Relaxed structures: Sc2HfIn3

In Sc2HfIn3, a fraction x of the Hf atoms was replaced by Ti. Every composition used one cell of 12 atoms with 2 of these sites, and the atoms and the lattice relaxed.

Sc2HfIn3 (P4/mmm), relaxed in r2SCAN (our DFT code) (doubtful: the cells may be in different spin or electronic states, so their differences needn't come from the stated change):
{"group": "P4/mmm", "cell": {"a": 3.165, "c": 13.09}, "sites": [["Hf", "1a", 0, 0, 0], ["In", "1d", 0.5, 0.5, 0.5], ["In", "2h", 0.5, 0.5, 0.1659], ["Sc", "2g", 0, 0, 0.3319]]}

Sc2HfIn3 (P4/mmm), relaxed in N12 (VASP):
{"group": "P4/mmm", "cell": {"a": 3.136, "c": 13.025}, "sites": [["Hf", "1a", 0, 0, 0], ["In", "1d", 0.5, 0.5, 0.5], ["In", "2h", 0.5, 0.5, 0.1655], ["Sc", "2g", 0, 0, 0.3323]]}

Sc2HfIn3 (P4/mmm), relaxed in HISS (our DFT code) (doubtful: the cells may be in different spin or electronic states, so their differences needn't come from the stated change):
{"group": "P4/mmm", "cell": {"a": 3.16, "c": 13.121}, "sites": [["Hf", "1a", 0, 0, 0], ["In", "1d", 0.5, 0.5, 0.5], ["In", "2h", 0.5, 0.5, 0.1661], ["Sc", "2g", 0, 0, 0.3324]]}

Sc2HfIn3 (P4/mmm), relaxed in HSE06 (our DFT code) (doubtful: the cells may be in different spin or electronic states, so their differences needn't come from the stated change):
{"group": "P4/mmm", "cell": {"a": 3.17, "c": 13.111}, "sites": [["Hf", "1a", 0, 0, 0], ["In", "1d", 0.5, 0.5, 0.5], ["In", "2h", 0.5, 0.5, 0.1664], ["Sc", "2g", 0, 0, 0.3323]]}

Sc4HfTiIn6 (I4/mmm), spin-polarized, relaxed in N12 (VASP) (doubtful):
{"group": "I4/mmm", "cell": {"a": 4.408, "c": 25.876}, "sites": [["Hf", "2b", 0, 0, 0.5], ["In", "4d", 0, 0.5, 0.25], ["In", "8g", 0, 0.5, 0.0805], ["Sc", "4e", 0, 0, 0.1651], ["Sc", "4e", 0, 0, 0.3351], ["Ti", "2a", 0, 0, 0]]}

Sc4HfTiIn6 (I4/mmm), spin-polarized, relaxed in HSE06 (our DFT code) (doubtful):
{"group": "I4/mmm", "cell": {"a": 4.433, "c": 26.488}, "sites": [["Hf", "2b", 0, 0, 0.5], ["In", "4d", 0, 0.5, 0.25], ["In", "8g", 0, 0.5, 0.0811], ["Sc", "4e", 0, 0, 0.1666], ["Sc", "4e", 0, 0, 0.3352], ["Ti", "2a", 0, 0, 0]]}

Sc2TiIn3 (P4/mmm), spin-polarized, relaxed in r2SCAN (our DFT code) (doubtful: two programs disagree under PBEsol):
{"group": "P4/mmm", "cell": {"a": 3.118, "c": 13.098}, "sites": [["In", "1d", 0.5, 0.5, 0.5], ["In", "2h", 0.5, 0.5, 0.1586], ["Sc", "2g", 0, 0, 0.3291], ["Ti", "1a", 0, 0, 0]]}

Sc2TiIn3 (P4/mmm), spin-polarized, relaxed in PBEsol (our DFT code) (doubtful: two programs disagree under PBEsol):
{"group": "P4/mmm", "cell": {"a": 3.094, "c": 12.797}, "sites": [["In", "1d", 0.5, 0.5, 0.5], ["In", "2h", 0.5, 0.5, 0.1566], ["Sc", "2g", 0, 0, 0.3277], ["Ti", "1a", 0, 0, 0]]}

Sc2TiIn3 (P4/mmm), spin-polarized, relaxed in N12 (VASP) (doubtful):
{"group": "P4/mmm", "cell": {"a": 3.101, "c": 12.818}, "sites": [["In", "1d", 0.5, 0.5, 0.5], ["In", "2h", 0.5, 0.5, 0.1562], ["Sc", "2g", 0, 0, 0.3279], ["Ti", "1a", 0, 0, 0]]}
